Relaxed structures: RhCuZn6

One point defect at a time was put into RhCuZn6: Cu vacancy; Rh vacancy. The perfect cell has 32 atoms. Its lattice was held, and the atoms relaxed.

RhCuZn6 (Pmm2), relaxed in r2SCAN:
{"group": "Pmm2", "cell": {"a": 4.262, "b": 5.288, "c": 4.735}, "sites": [["Cu", "1d", 0.5, 0.5, 0.3239], ["Rh", "1a", 0, 0, 0.9967], ["Zn", "1b", 0, 0.5, 0.0177], ["Zn", "1c", 0.5, 0, 0.3174], ["Zn", "2g", 0, 0.2476, 0.5006], ["Zn", "2h", 0.5, 0.2539, 0.8265]]}

RhCuZn6 (Pmm2), relaxed in PBEsol:
{"group": "Pmm2", "cell": {"a": 4.246, "b": 5.267, "c": 4.712}, "sites": [["Cu", "1d", 0.5, 0.5, 0.3247], ["Rh", "1a", 0, 0, 0.9962], ["Zn", "1b", 0, 0.5, 0.0177], ["Zn", "1c", 0.5, 0, 0.3176], ["Zn", "2g", 0, 0.2476, 0.5002], ["Zn", "2h", 0.5, 0.254, 0.8266]]}

A neutral Cu vacancy in RhCuZn6 (Pmm2), 32-atom cell, relaxed in r2SCAN:
{"group": "Imm2", "cell": {"a": 8.523, "b": 10.576, "c": 9.47}, "sites": [["Cu", "2a", 0, 0, 0.411], ["Cu", "2a", 0, 0, 0.911], ["Cu", "2b", 0, 0.5, 0.9107], ["Rh", "8e", 0.2484, 0.2536, 0.2491], ["Zn", "4c", 0.2431, 0.5, 0.2641], ["Zn", "4c", 0.2489, 0.5, 0.7553], ["Zn", "4d", 0, 0.1215, 0.6627], ["Zn", "4d", 0, 0.124, 0.1665], ["Zn", "4d", 0, 0.2488, 0.9087], ["Zn", "4d", 0, 0.2592, 0.4081], ["Zn", "4d", 0, 0.3754, 0.665], ["Zn", "4d", 0, 0.377, 0.1586], ["Zn", "8e", 0.2482, 0.1266, 0.4974], ["Zn", "8e", 0.2496, 0.1255, 0.0027]]}

A neutral Cu vacancy in RhCuZn6 (Pmm2), 32-atom cell, relaxed in PBEsol:
{"group": "Imm2", "cell": {"a": 8.492, "b": 10.534, "c": 9.423}, "sites": [["Cu", "2a", 0, 0, 0.4114], ["Cu", "2a", 0, 0, 0.9113], ["Cu", "2b", 0, 0.5, 0.9111], ["Rh", "8e", 0.2486, 0.2532, 0.2487], ["Zn", "4c", 0.2427, 0.5, 0.2642], ["Zn", "4c", 0.249, 0.5, 0.7557], ["Zn", "4d", 0, 0.1214, 0.663], ["Zn", "4d", 0, 0.1238, 0.1663], ["Zn", "4d", 0, 0.2489, 0.9089], ["Zn", "4d", 0, 0.2593, 0.4081], ["Zn", "4d", 0, 0.3757, 0.6648], ["Zn", "4d", 0, 0.3771, 0.1588], ["Zn", "8e", 0.2481, 0.1266, 0.4975], ["Zn", "8e", 0.2498, 0.1254, 0.0023]]}

A neutral Rh vacancy in RhCuZn6 (Pmm2), 32-atom cell, relaxed in r2SCAN:
{"group": "Imm2", "cell": {"a": 8.523, "b": 10.576, "c": 9.47}, "sites": [["Cu", "8e", 0.2469, 0.2445, 0.1603], ["Rh", "2a", 0, 0, 0.5027], ["Rh", "2b", 0, 0.5, 0.4963], ["Rh", "2b", 0, 0.5, 0.9992], ["Zn", "4c", 0.2446, 0, 0.1547], ["Zn", "4c", 0.2486, 0, 0.6642], ["Zn", "4d", 0, 0.1232, 0.2548], ["Zn", "4d", 0, 0.1265, 0.751], ["Zn", "4d", 0, 0.2418, 0.0052], ["Zn", "4d", 0, 0.2503, 0.5082], ["Zn", "4d", 0, 0.3743, 0.2453], ["Zn", "4d", 0, 0.3778, 0.7507], ["Zn", "8e", 0.2483, 0.3735, 0.9174], ["Zn", "8e", 0.2489, 0.1262, 0.9111]]}

A neutral Rh vacancy in RhCuZn6 (Pmm2), 32-atom cell, relaxed in PBEsol:
{"group": "Imm2", "cell": {"a": 8.492, "b": 10.534, "c": 9.423}, "sites": [["Cu", "8e", 0.2471, 0.2449, 0.1609], ["Rh", "2a", 0, 0, 0.5024], ["Rh", "2b", 0, 0.5, 0.4962], ["Rh", "2b", 0, 0.5, 0.9991], ["Zn", "4c", 0.2441, 0, 0.1544], ["Zn", "4c", 0.2488, 0, 0.6639], ["Zn", "4d", 0, 0.1232, 0.2544], ["Zn", "4d", 0, 0.1263, 0.7511], ["Zn", "4d", 0, 0.2418, 0.0053], ["Zn", "4d", 0, 0.2504, 0.5082], ["Zn", "4d", 0, 0.3743, 0.2456], ["Zn", "4d", 0, 0.3779, 0.7504], ["Zn", "8e", 0.2483, 0.3733, 0.9171], ["Zn", "8e", 0.2487, 0.1261, 0.9114]]}
